Computed properties of Ti3Pt3Pb2Si (P3m1)

Ti3Pt3Pb2Si was built from Ti3Pt3Ge2Si (P3m1; itself made from TiPtGe by substitution) by replacing Ge by Pb.

Structure relaxed by r2SCAN in our DFT code. Also run on that structure: the hybrid HSE06 (our DFT code).

Computing times, on virtual CPUs of a shared AMD EPYC server
Method | k-points | One run
r2SCAN (our DFT code) | 7×7×3 | 57 s on 1 CPU
SCAN+rVV10 (VASP) | 7×7×3 | not given
MS2 (VASP) | 7×7×3 | not given
HSE06 (our DFT code) | 4×4×2 | 1.7 min on 1 CPU
DD-RSH-CAM (VASP) | 4×4×2 | not given
One run is the wall time to compute the 9-atom cell from scratch, at fixed geometry with those k-points, plus any analysis of its bands, orbitals and charges, which differs between methods. One run of DD-RSH-CAM (VASP) leaves out the run for its permittivity.

Spin-orbit coupling is left out of the properties listed below, though the crystal holds Pb and Pt. For the thermal conductivity, force constants were fitted to randomly displaced supercells, with k-meshes of their own, for the phonons' Boltzmann equation with three-phonon, four-phonon and isotope scattering. The crystal is perfect, ordered and at its 0 K volume, and conduction and scattering by electrons are left out. With r2SCAN or PBEsol, half of about 90 measured crystals came within a fifth and nine in ten within a factor of 2, not counting the softest and most anharmonic, for which no value is given. A random alloy can conduct several times less than an ordered one, and tens of times less if its masses differ widely. A learned potential lacks long-range dipole forces, and is typically 10 to 25% from DFT.

Trigonal, P3m1 (No. 156), with a = 4.321 Å, c = 10.820 Å
Si 1c (2/3, 1/3, 0.8333)
Ti 1a (0, 0, 0.9867), 1c (2/3, 1/3, 0.3355), 1b (1/3, 2/3, 0.6750)
Pb 1b (1/3, 2/3, 0.1566), 1a (0, 0, 0.5027)
Pt 1a (0, 0, 0.2512), 1c (2/3, 1/3, 0.6061), 1b (1/3, 2/3, 0.9030)

Band gap (eV): r2SCAN gives 0.81, HSE06 gives 1.07
Formation energy (eV/atom): r2SCAN gives −0.748
Volume per atom (Å³): r2SCAN gives 19.44
Mean lattice thermal conductivity at 300 K (W/(m K)): r2SCAN gives 7.8

In r2SCAN the gap is indirect; the valence edge is mainly Ti d; the conduction edge is mainly Ti d.

At 0 K, r2SCAN finds no imaginary vibration at the zone centre.